TiNbIr2SiGe (P-6m2)

TiNbIr2SiGe was derived from TiIrGe (P-6m2) by replacing 50% of the Ge by Si in an ordered pattern, then making a 2 + 2 superlattice of Ti and Nb (0001) planes.

How was it computed?
r2SCAN: meta-GGA DFT (our DFT code), gave the structure
HSE06: hybrid DFT (our DFT code), at the r2SCAN geometry
PBEsol: plane-wave DFT (our DFT code), relaxed for itself

Computing times, on virtual CPUs of a shared Intel Xeon server
Method | k-points | One run
r2SCAN (our DFT code) | 8×8×3 | 1.9 min on 1 CPU
r2SCAN (GPAW) | 8×8×3 | not given
PBEsol (our DFT code) | 8×8×3 | 61 s on 1 CPU
r2SCAN+SOC (our DFT code) | 8×8×3 | 2.6 min on 2 CPUs
MS-PBEl (VASP) | 8×8×3 | not given
HSE06 (our DFT code) | 8×8×3 | 2 min on 8 CPUs
N12-SX (VASP) | 8×8×4 | not given
One run is the wall time to compute the 12-atom cell from scratch, at fixed geometry with those k-points, plus any analysis of its bands, orbitals and charges, which differs between methods. N12-SX (VASP) takes its exact exchange from every second k-point along each axis.

HSE06 tends to make a metal's bands too wide and its moments too large, so a GGA is often nearer to measurement. The density of states is a broadened average over interpolated bands, and can be 20% or more from the value at the Fermi level itself. A review of the runs doubts the density of states and formation energy, as the cell's symmetry or starting geometry may have kept it from a lower structure.

What does the calculation predict?
Property | Method and value
Formation energy (eV/atom) | r2SCAN gives −0.759, PBEsol gives −0.765
Volume per atom (Å³) | r2SCAN gives 14.88, PBEsol gives 14.66
Bulk modulus (GPa) | PBEsol gives 235
Density of states within 0.4 eV of E_F (states/eV per atom) | r2SCAN gives 0.50, HSE06 gives 0.41, PBEsol gives 0.52
Shear modulus (GPa) | PBEsol gives 96
Debye temperature from elasticity (K) | PBEsol gives 389

It has no band gap in r2SCAN. It has none in HSE06 or N12-SX either.

What is known of its stability?
At 0 K, PBEsol finds it unstable, with imaginary vibration at the zone centre (down to 132i cm⁻¹).

Where are the atoms?
The crystal is hexagonal (P-6m2). Its primitive cell in POSCAR format:
TiNbIr2SiGe
1.0
4.2405 0 0
-2.1202 3.6724 0
0 0 11.4668
Nb Ti Si Ge Ir
2 2 2 2 4
Direct
0 0 0.0005
0 0 0.2495
0 0 0.5008
0 0 0.7492
0.6667 0.3333 0.125
0.6667 0.3333 0.625
0.6667 0.3333 0.3807
0.6667 0.3333 0.8693
0.3333 0.6667 0.125
0.3333 0.6667 0.625
0.3333 0.6667 0.3754
0.3333 0.6667 0.8746